Relaxed structures: Ag3In4

Biaxial strain was applied to Ag3In4 in the (001) plane. Positive strain is tensile. The atoms and the rest of the lattice relaxed, so that the only stress is the imposed one.

Ag3In4 (I4/mmm), -3% biaxial strain in the (001) plane, relaxed in LDA (VASP):
{"group": "I4/mmm", "cell": {"a": 2.987, "c": 30.359}, "sites": [["Ag", "2b", 0, 0, 0.5], ["Ag", "4e", 0, 0, 0.363], ["In", "4e", 0, 0, 0.0687], ["In", "4e", 0, 0, 0.2067]]}

Ag3In4 (I4/mmm), -1.5% biaxial strain in the (001) plane, relaxed in LDA (VASP):
{"group": "I4/mmm", "cell": {"a": 3.033, "c": 29.839}, "sites": [["Ag", "2b", 0, 0, 0.5], ["Ag", "4e", 0, 0, 0.3633], ["In", "4e", 0, 0, 0.0686], ["In", "4e", 0, 0, 0.2062]]}

Ag3In4 (I4/mmm), +1.5% biaxial strain in the (001) plane, relaxed in LDA (VASP):
{"group": "I4/mmm", "cell": {"a": 3.125, "c": 28.84}, "sites": [["Ag", "2b", 0, 0, 0.5], ["Ag", "4e", 0, 0, 0.3645], ["In", "4e", 0, 0, 0.068], ["In", "4e", 0, 0, 0.2046]]}

Ag3In4 (I4/mmm), +3% biaxial strain in the (001) plane, relaxed in LDA (VASP):
{"group": "I4/mmm", "cell": {"a": 3.171, "c": 28.338}, "sites": [["Ag", "2b", 0, 0, 0.5], ["Ag", "4e", 0, 0, 0.3651], ["In", "4e", 0, 0, 0.0678], ["In", "4e", 0, 0, 0.2039]]}

Ag3In4 (I4/mmm), +3% biaxial strain in the (001) plane, other dimensions held, relaxed in LDA (VASP):
{"group": "I4/mmm", "cell": {"a": 3.171, "c": 29.353}, "sites": [["Ag", "2b", 0, 0, 0.5], ["Ag", "4e", 0, 0, 0.3658], ["In", "4e", 0, 0, 0.0675], ["In", "4e", 0, 0, 0.203]]}
